Crystal record: SnAl2HfO6 (R3)

This crystal was built from CdIn2GeO6 (R3; itself made from BiAlO3 by substitution) by replacing Cd by Sn, then replacing In by Al, then replacing Ge by Hf.

PBEsol: plane-wave DFT (VASP), gave the structure
HSE06@PBE: hybrid DFT (GPAW), at the PBEsol geometry
MACE-MPA-0: machine-learned potential, relaxed for itself
mBJ: DFT with a model potential (VASP), at the PBEsol geometry

Computing times, on virtual CPUs of a shared server
Method | k-points | One run
PBEsol (VASP) | 6×6×6 | not given
mBJ (VASP) | 6×6×6 | not given
HSE06@PBE (GPAW) | 4×4×4 | 4.6 min on 4 CPUs
MACE-MPA-0 | n/a | under 1 s on 1 CPU
One run is the wall time to compute the 10-atom cell from scratch, at fixed geometry with those k-points, plus any analysis of its bands, orbitals and charges, which differs between methods.

In PBEsol, the valence edge lies off the points of symmetry and was only roughly located, which at times puts the hole mass 10% or more off.

The crystal is trigonal (R3). Its primitive cell in extended XYZ format, in Å:
10
Lattice="0 3.0184 -4.4748 2.614 -1.5092 -4.4748 -2.614 -1.5092 -4.4748" pbc="T T T"
O 0.618 1.522 -5.935
O 1.373 0.488 -8.254
O -1.627 -0.226 -5.935
O -0.264 -1.433 -8.254
O -1.109 0.945 -8.254
O 1.009 -1.296 -5.935
Hf 0 0 -9.801
Sn 0 0 -3.441
Al 0 0 -0.262
Al 0 0 -6.927

Hf has 6 O at 2.09 to 2.13 Å; Al has 6 O at 1.87 to 2.01 Å; Sn has 6 O at 2.38 to 2.56 Å.

Property | Method and value
Band gap (eV) | PBEsol gives 2.69, HSE06@PBE gives 3.69, mBJ gives 3.36
Formation energy (eV/atom) | PBEsol gives −2.743, MACE-MPA-0 gives −2.742
Volume per atom (Å³) | PBEsol gives 10.59, MACE-MPA-0 gives 11.10
Bulk modulus (GPa) | MACE-MPA-0 gives 159
Harmonic-mean electron mass (m_e) | PBEsol gives 0.775
Harmonic-mean hole mass (m_e) | PBEsol gives 1.25

In PBEsol the gap is indirect; the valence edge is mainly O p and Sn s.

At 0 K, MACE-MPA-0 finds no imaginary vibration in a supercell of 80 atoms.